Crystal record: SnBiSbTe4 (C2/m)

The starting structure is that of SnSb2Te4 (R-3m), with 1/2 of the Sb replaced by Bi in one ordered arrangement.

Method
The geometry is from r2SCAN+rVV10 (our DFT code, 500 eV cutoff) under symmetry constraints. Single-point runs followed with the hybrid HSE06@PBE (GPAW). Values from rVV10 (our DFT code) follow a separate relaxation.

Computing times, on virtual CPUs of a shared Intel Xeon (Granite Rapids) server
Method | k-points | One run
r2SCAN+rVV10 (our DFT code) | 6×6×1 | 46 s on 6 CPUs
r2SCAN+rVV10 (VASP) | 6×6×1 | not given
rVV10 (our DFT code) | 6×6×1 | 88 s on 2 CPUs
r2SCAN (VASP) | 6×6×1 | not given
HSE06@PBE (GPAW) | 4×4×1 | not given
One run is the wall time to compute the 14-atom cell from scratch, at fixed geometry with those k-points, plus any analysis of its bands, orbitals and charges, which differs between methods.

The relaxed crystal lies within 0.1 Å of the higher symmetry R-3m. In a test of crystals so near a higher symmetry, about one in twenty had stopped over 1 meV per atom short of its minimum. Spin-orbit coupling is left out of the properties listed below, though the crystal holds Bi and Te.

Structure
The crystal is monoclinic (C2/m). Its primitive cell in POSCAR format:
SnBiSbTe4
1.0
2.1858 -3.7863 0.0029
4.372 0.0002 0.0029
-2.1684 1.2519 28.2109
Sn Sb Te Bi
2 2 8 2
Direct
0.7514 0.7514 0.2539
0.2486 0.2486 0.7461
0.5373 0.5373 0.6107
0.4627 0.4627 0.3893
0.185 0.185 0.5527
0.815 0.815 0.4473
0.1065 0.1065 0.3197
0.8935 0.8935 0.6803
0.6855 0.6855 0.0535
0.3145 0.3145 0.9465
0.6037 0.6037 0.8123
0.3963 0.3963 0.1877
0.0387 0.0387 0.1143
0.9613 0.9613 0.8857

Properties
Property | r2SCAN+rVV10 | HSE06@PBE | rVV10
Band gap (eV) | 0.54 | 0.64 | 0.23
Formation energy (eV/atom) | −0.226 | n/a | −0.214
Volume per atom (Å³) | 33.36 | n/a | 34.79
Harmonic-mean electron mass (m_e) | 0.156 | n/a | n/a
Harmonic-mean hole mass (m_e) | 0.15 | n/a | n/a

In r2SCAN+rVV10 the gap is direct; the valence edge is mainly Te p; the conduction edge is mainly Sb p, Te s and Bi p.

Experiment
A sample of this composition has been made, with a cell that fits R-3m (Gurbanov et al., 2021).